Computed properties of Zr5Cu2Al (I4/mmm)

The starting structure is a calculated one from the Alexandria database (agm003264929).

Our DFT code relaxed the cell in r2SCAN, with our DFT code's soft PAW datasets, plane waves to 500 eV, Gaussian smearing of 0.1 eV. That geometry also served for the hybrid HSE06 (our DFT code). A copy was also relaxed with PBEsol (our DFT code) and the machine-learned potential PET-MAD-S 1.6.

Computing times, on virtual CPUs of a shared AMD EPYC server
Method | k-points | One run
r2SCAN (our DFT code) | 8×8×8 | 50 s on 1 CPU
r2SCAN (VASP) | 8×8×8 | not given
PBEsol (our DFT code) | 8×8×8 | 36 s on 1 CPU
r2SCAN+D3(BJ)-ATM+SOC (our DFT code) | 8×8×8 | 90 s on 2 CPUs
HSE06 (our DFT code) | 8×8×8 | 66 s on 12 CPUs
HSEsol (our DFT code) | 8×8×8 | 51 s on 12 CPUs
PET-MAD-S 1.6 | n/a | under 1 s on 1 CPU
One run is the wall time to compute the 8-atom cell from scratch, at fixed geometry with those k-points, plus any analysis of its bands, orbitals and charges, which differs between methods.

HSE06 tends to make a metal's bands too wide and its moments too large, so a GGA is often nearer to measurement. The density of states is a broadened average over interpolated bands, and can be 20% or more from the value at the Fermi level itself.

data_Zr5Cu2Al
_symmetry_space_group_name_H-M 'I4/mmm'
_symmetry_Int_Tables_number 139
_cell_length_a 4.33
_cell_length_b 4.33
_cell_length_c 16.258
_cell_angle_alpha 90
_cell_angle_beta 90
_cell_angle_gamma 90
loop_
_atom_site_label
_atom_site_fract_x
_atom_site_fract_y
_atom_site_fract_z
Al1 0 0 0.5
Cu1 0 0 0.2521
Zr1 0 0 0
Zr2 0 0.5 0.1356

Property | r2SCAN | HSE06 | PBEsol | PET-MAD-S 1.6
Formation energy (eV/atom) | −0.212 | n/a | −0.221 | −0.208
Volume per atom (Å³) | 19.05 | n/a | 18.46 | 19.00
Bulk modulus (GPa) | n/a | n/a | 114 | 105
Density of states at E_F (states/eV per atom) | 0.76 | 0.65 | 0.77 | n/a
Shear modulus (GPa) | n/a | n/a | 48 | 35
Debye temperature from elasticity (K) | n/a | n/a | 335 | 289
Highest phonon at Γ (cm⁻¹) | n/a | n/a | 264 | 250

It has no band gap in r2SCAN, and the states at the Fermi level are mainly Zr d. It has none in HSE06 or HSEsol either. The force field EAM has no result, as it relaxes the parent to another structure.

At 0 K, PBEsol finds no imaginary vibration at the zone centre.